Relaxed structures: Li3P

In strained Li3P, one Li atom in 54 (9-fold site) was replaced by Zn or Cd. All runs used one cell of 72 atoms, in which the atoms and the lattice normal to the strained plane relaxed.

Zn substituting for Li (9-fold site) in Li3P (P63/mmc), under +2% of biaxial strain in the (0001) plane, 1 in 54, spin-polarized, relaxed in PBEsol:
{"group": "R3m", "cell": {"a": 12.942, "c": 22.469}, "sites": [["Li", "3a", 0, 0, 0.2382], ["Li", "3a", 0, 0, 0.4043], ["Li", "3a", 0, 0, 0.5725], ["Li", "3a", 0, 0, 0.7306], ["Li", "3a", 0, 0, 0.9092], ["Li", "9b", 0.094, 0.188, 0.8072], ["Li", "9b", 0.0956, 0.5478, 0.3601], ["Li", "9b", 0.0979, 0.549, 0.0277], ["Li", "9b", 0.0984, 0.5492, 0.6933], ["Li", "9b", 0.1022, 0.2045, 0.4727], ["Li", "9b", 0.1031, 0.2063, 0.1398], ["Li", "9b", 0.2002, 0.1001, 0.972], ["Li", "9b", 0.2068, 0.1034, 0.3058], ["Li", "9b", 0.2093, 0.1046, 0.6386], ["Li", "9b", 0.2142, 0.4285, 0.528], ["Li", "9b", 0.2146, 0.4292, 0.8608], ["Li", "9b", 0.2156, 0.4312, 0.1942], ["Li", "18c", 0.0002, 0.333, 0.0907], ["Li", "18c", 0.0003, 0.3335, 0.5894], ["P", "9b", 0.1103, 0.2205, 0.5834], ["P", "9b", 0.1107, 0.2215, 0.2501], ["P", "9b", 0.1108, 0.2216, 0.9158], ["P", "9b", 0.213, 0.1065, 0.0828], ["P", "9b", 0.2202, 0.1101, 0.7498], ["P", "9b", 0.2214, 0.1107, 0.4168], ["Zn", "3a", 0, 0, 0.0682]]}

Cd substituting for Li (9-fold site) in Li3P (P63/mmc), under +2% of biaxial strain in the (0001) plane, 1 in 54, spin-polarized, relaxed in PBEsol:
{"group": "R3m", "cell": {"a": 12.942, "c": 22.493}, "sites": [["Cd", "3a", 0, 0, 0.0605], ["Li", "3a", 0, 0, 0.2374], ["Li", "3a", 0, 0, 0.4064], ["Li", "3a", 0, 0, 0.5738], ["Li", "3a", 0, 0, 0.7364], ["Li", "3a", 0, 0, 0.9126], ["Li", "9b", 0.0912, 0.5456, 0.6923], ["Li", "9b", 0.0988, 0.5494, 0.0275], ["Li", "9b", 0.0993, 0.1987, 0.8069], ["Li", "9b", 0.0999, 0.55, 0.3603], ["Li", "9b", 0.1037, 0.2075, 0.4728], ["Li", "9b", 0.1052, 0.2104, 0.1393], ["Li", "9b", 0.2045, 0.1022, 0.3056], ["Li", "9b", 0.2074, 0.1037, 0.9728], ["Li", "9b", 0.2099, 0.1049, 0.6389], ["Li", "9b", 0.2154, 0.4308, 0.8614], ["Li", "9b", 0.2162, 0.4324, 0.5281], ["Li", "9b", 0.2167, 0.4334, 0.1944], ["Li", "18c", 0.0001, 0.3334, 0.9219], ["Li", "18c", 0.0004, 0.3352, 0.0899], ["P", "9b", 0.1105, 0.221, 0.5833], ["P", "9b", 0.1106, 0.2211, 0.2499], ["P", "9b", 0.1111, 0.2222, 0.9163], ["P", "9b", 0.2204, 0.4408, 0.7509], ["P", "9b", 0.2205, 0.1102, 0.75], ["P", "9b", 0.221, 0.1105, 0.4168]]}
